Relaxed structures: TaW2S4Se2

In TaW2S4Se2, a fraction x of the Se atoms was replaced by Te. Every composition used one cell of 9 atoms with 2 of these sites, and the atoms and the lattice relaxed.

TaW2S4Se2 (Cm), relaxed in r2SCAN+D3(BJ) (VASP):
{"group": "Cm", "cell": {"a": 12.576, "b": 3.272, "c": 9.795, "beta": 120.84}, "sites": [["S", "2a", 0.0063, 0, 0.249], ["S", "2a", 0.0574, 0.5, 0.8655], ["S", "2a", 0.2265, 0, 0.1958], ["S", "2a", 0.3874, 0.5, 0.5225], ["Se", "2a", 0.1548, 0.5, 0.578], ["Se", "2a", 0.3309, 0, 0.9241], ["Ta", "2a", 0.3353, 0, 0.6625], ["W", "2a", 0.0079, 0, 0.0062], ["W", "2a", 0.1683, 0.5, 0.3277]]}

TaW2S4Te2 (Cm), relaxed in rev-vdW-DF2 (VASP):
{"group": "Cm", "cell": {"a": 13.117, "b": 3.348, "c": 10.16, "beta": 122.33}, "sites": [["S", "2a", 0.0149, 0, 0.2436], ["S", "2a", 0.0549, 0.5, 0.8679], ["S", "2a", 0.2302, 0, 0.2007], ["S", "2a", 0.3844, 0.5, 0.5276], ["Ta", "2a", 0.3382, 0, 0.6619], ["Te", "2a", 0.1409, 0.5, 0.5703], ["Te", "2a", 0.3248, 0, 0.9275], ["W", "2a", 0.0152, 0, 0.0084], ["W", "2a", 0.1713, 0.5, 0.3233]]}
